Relaxed structures: BaBiO3

One point defect at a time was put into BaBiO3: O vacancy (site 2 of 2); Ba vacancy (site 2 of 2); Bi vacancy (site 1 of 2). The perfect cell has 30 atoms. Its lattice was held, and the atoms relaxed.

BaBiO3 (R3), relaxed in PBEsol:
{"group": "R3", "cell": {"a": 6.099, "c": 16.666}, "sites": [["Ba", "3a", 0, 0, 0.0005], ["Ba", "3a", 0, 0, 0.2608], ["Bi", "3a", 0, 0, 0.475], ["Bi", "3a", 0, 0, 0.7835], ["O", "9b", 0.0654, 0.387, 0.5304], ["O", "9b", 0.0767, 0.7425, 0.3843]]}

A neutral O vacancy (site 2 of 2) in BaBiO3 (R3), 30-atom cell, relaxed in PBEsol:
29
Lattice="-3.0495 5.2819 0 3.0495 5.2819 0 0 0 -16.6664" pbc="T T T"
Ba -2.945 5.23 -16.638
Ba 0.097 7.001 -15.503
O -0.771 1.406 -14.319
O -1.263 5.27 -14.327
O -0.72 9.061 -14.346
Bi 0.077 3.463 -13.402
Bi -2.954 5.226 -13.023
O -1.655 3.909 -11.953
O 0.552 1.719 -11.899
O 1.388 4.741 -11.882
Ba 0.079 6.949 -11.28
Ba 0.15 3.46 -9.744
O 0.953 7.996 -9.106
O -0.764 5.771 -8.924
Bi -2.898 5.046 -8.177
O 1.641 3.419 -7.687
Bi 0.129 7.106 -7.427
O 2.398 6.406 -6.667
O -1.982 4.098 -6.559
Ba 0.141 3.335 -5.655
Ba -2.95 5.168 -4.398
O 1.788 3.315 -3.378
O -0.615 4.973 -3.382
O -0.818 2.031 -3.332
Bi 0.117 6.965 -2.379
Bi 0.108 3.454 -2.024
O -1.69 3.124 -0.907
O 0.702 5.189 -0.909
O -1.737 7.374 -0.895

A neutral Ba vacancy (site 2 of 2) in BaBiO3 (R3), 30-atom cell, spin-polarized, relaxed in PBEsol:
29
Lattice="-3.0495 5.2819 0 3.0495 5.2819 0 0 0 -16.6664" pbc="T T T"
Ba 0 0 -16.604
Ba 0 7.042 -15.362
O -0.831 1.444 -14.29
O 2.214 3.84 -14.29
O -1.383 5.279 -14.29
Bi 0 3.521 -13.402
Bi 0 0 -12.965
O 0.493 1.8 -11.9
O -1.737 3.955 -11.9
O 1.244 4.809 -11.9
Ba 0 7.042 -11.3
Ba 0 3.521 -9.747
O -1.146 5.77 -9.072
O 1.675 6.687 -9.072
O -0.529 8.671 -9.072
Bi 0 0 -7.895
Bi 0 7.042 -7.719
O 1.096 5.491 -6.735
O -1.892 6.869 -6.735
O 0.796 8.767 -6.735
Ba 0 3.521 -5.324
O -1.143 2.226 -3.174
O 1.693 3.179 -3.174
O -0.55 5.159 -3.174
Bi 0 7.042 -2.26
Bi 0 3.521 -1.855
O 0.537 5.321 -0.745
O -1.759 7.438 -0.745
O 1.222 8.368 -0.745

A neutral Bi vacancy (site 1 of 2) in BaBiO3 (R3), 30-atom cell, spin-polarized, relaxed in PBEsol:
29
Lattice="-3.0495 5.2819 0 3.0495 5.2819 0 0 0 -16.6664" pbc="T T T"
Ba 0.017 7.114 -15.5
O 1.929 3.966 -14.359
O -1.184 5.057 -14.355
O -0.603 1.805 -14.332
Bi 0.062 3.606 -13.241
Bi -2.985 5.368 -13.111
O 0.624 1.903 -11.973
O -1.686 3.989 -11.993
O 1.29 4.913 -11.955
Ba 0.108 7.136 -11.028
Ba 0.28 3.52 -8.966
O -0.793 5.789 -9.048
O 1.492 7.129 -8.811
O -0.254 8.559 -8.765
Bi -0.097 6.913 -7.382
O -2.053 6.966 -6.709
O 0.678 5.162 -6.604
O 0.571 8.1 -5.823
Ba -0.124 3.317 -5.212
Ba 2.887 5.149 -5.219
O -0.646 1.802 -3.054
O 1.676 3.841 -3.146
O -1.184 4.88 -3.136
Bi -0.017 7.048 -2.476
Bi -0.032 3.541 -1.919
Ba 3.026 5.309 -1.109
O 0.367 5.404 -0.901
O -1.673 7.571 -0.883
O 1.214 8.26 -0.896
